Relaxed structures: Cu2ZnPbS4

Films of Cu2ZnPbS4 with (100) faces were cut to different thicknesses. Each has the bulk's composition, and bare surfaces. The in-plane lattice was held at the bulk's, and all atoms relaxed.

The (100) surface of Cu2ZnPbS4 (I-4), 5.5 Å film, relaxed in PBE:
16
Lattice="5.5446 0 0 0 11.0936 0 0 0 18.2987" pbc="T T F"
S 1.048 5.68 6.656
S 4.914 4.288 6.858
Pb 2.463 2.282 7.556
Cu 0.384 7.36 7.845
Cu 2.947 5.046 8.041
S 0.946 9.423 8.522
Zn 5.337 3.372 8.911
S 3.97 6.924 8.983
S 4.347 1.377 9.316
Zn 2.98 8.919 9.387
S 1.826 3.876 9.776
Cu 5.37 10.593 10.258
Cu 2.388 1.813 10.453
Pb 0.309 7.829 10.743
S 3.402 9.835 11.441
S 1.724 0.133 11.643

The (100) surface of Cu2ZnPbS4 (I-4), 8.3 Å film, relaxed in PBE:
24
Lattice="5.5446 0 0 0 11.0936 0 0 0 21.0711" pbc="T T F"
S 0.58 6.192 6.698
S 4.488 4.848 6.865
Pb 3.249 10.25 7.581
Cu 2.513 5.724 7.903
Cu 0.445 7.835 8.206
Zn 5.218 3.199 8.337
S 3.698 7.61 8.642
S 4.161 1.326 9.096
S 1.143 9.754 9.161
S 1.606 4.014 9.255
Cu 0 0.177 10.536
Cu 2.772 2.477 10.536
Pb 0 5.891 10.536
Zn 2.772 8.621 10.536
S 3.938 4.014 11.816
S 4.402 9.754 11.91
S 1.383 1.326 11.975
S 1.847 7.61 12.429
Zn 0.326 3.199 12.734
Cu 5.1 7.835 12.865
Cu 3.031 5.724 13.168
Pb 2.295 10.25 13.49
S 1.057 4.848 14.206
S 4.965 6.192 14.374

The (100) surface of Cu2ZnPbS4 (I-4), 11.1 Å film, relaxed in PBE:
32
Lattice="5.5446 0 0 0 11.0936 0 0 0 23.8435" pbc="T T F"
S 1.317 8.017 6.395
S 2.48 4.296 6.987
Cu 2.498 6.533 7.509
Pb 3.174 9.669 7.531
Zn 4.304 3.169 7.839
S 1.047 3.223 8.131
Cu 0.087 8.05 8.239
S 3.946 1.296 9.101
S 3.923 7.04 9.217
S 1.256 9.652 9.438
Cu 5.472 0.156 10.384
Pb 0.416 5.369 10.36
Cu 3.148 2.532 10.782
Zn 2.733 8.419 10.819
S 1.297 1.544 11.585
S 4.014 4.236 11.931
S 4.303 9.783 11.913
S 1.475 7.091 12.259
Zn 0.04 2.872 13.025
Cu 5.169 8.079 13.061
Cu 2.845 5.703 13.459
Pb 2.357 10.916 13.483
S 1.516 4.105 14.405
S 4.394 1.493 14.627
S 4.371 6.843 14.742
Cu 2.685 2.503 15.604
S 1.725 8.77 15.712
Zn 4.013 8.716 16.004
Cu 0.274 0.987 16.335
Pb 5.143 4.122 16.313
S 0.293 9.843 16.857
S 1.456 2.47 17.449

The (100) surface of Cu2ZnPbS4 (I-4), 13.9 Å film, relaxed in PBE:
40
Lattice="5.5446 0 0 0 11.0936 0 0 0 26.6159" pbc="T T F"
S 3.959 4.221 6.453
S 1.559 7.398 6.648
Pb 3.18 9.398 7.33
Cu 2.612 5.574 7.511
Zn 5.088 3.187 8.06
Cu 0.187 8.006 8.29
S 1.576 4.094 8.927
S 3.889 7.097 9.087
S 4.156 1.45 9.184
S 1.307 9.72 9.312
Cu 5.501 0.164 10.444
Cu 2.762 2.757 10.413
Pb 0.059 5.582 10.579
Zn 2.705 8.462 10.709
S 1.218 1.599 11.668
S 4.341 9.758 11.817
S 3.949 4.057 12.025
S 1.502 7.112 12.198
Pb 2.772 0.198 13.308
Zn 0 2.851 13.308
Cu 2.772 5.535 13.308
Cu 0 8.468 13.308
S 4.043 7.112 14.418
S 1.595 4.057 14.591
S 1.204 9.758 14.799
S 4.327 1.599 14.948
Zn 2.84 8.462 15.907
Pb 5.486 5.582 16.037
Cu 0.044 0.164 16.172
Cu 2.783 2.757 16.203
S 4.237 9.72 17.304
S 1.389 1.45 17.432
S 1.656 7.097 17.529
S 3.968 4.094 17.689
Cu 5.358 8.006 18.326
Zn 0.457 3.187 18.556
Cu 2.933 5.574 19.105
Pb 2.364 9.398 19.286
S 3.986 7.398 19.968
S 1.586 4.221 20.163
